Relaxed structures: RuIr

Films of RuIr with (11-20) faces were cut to different thicknesses. Each has the bulk's composition, and bare surfaces. Indices refer to the conventional cell of the ordered crystal (R-3m). On the cubic axes of the simpler crystal in which Ru and Ir aren't told apart, (11-20) is of the type {110}. The in-plane lattice was held at the bulk's, and all atoms relaxed.

The (11-20) surface of RuIr (R-3m), 8.0 Å film, relaxed in PBEsol (Quantum ESPRESSO):
12
Lattice="4.6634 0 0 -1.5401 4.3788 0 0 0 19.7035" pbc="T T F"
Ir -0.77 2.189 6.614
Ru 2.332 0 6.652
Ir 0 0 7.834
Ru 1.562 2.189 7.799
Ru 2.332 0 9.188
Ir -0.77 2.189 9.174
Ir 0 0 10.529
Ru 1.562 2.189 10.515
Ru 2.332 0 11.904
Ir -0.77 2.189 11.87
Ir 0 0 13.09
Ru 1.562 2.189 13.052
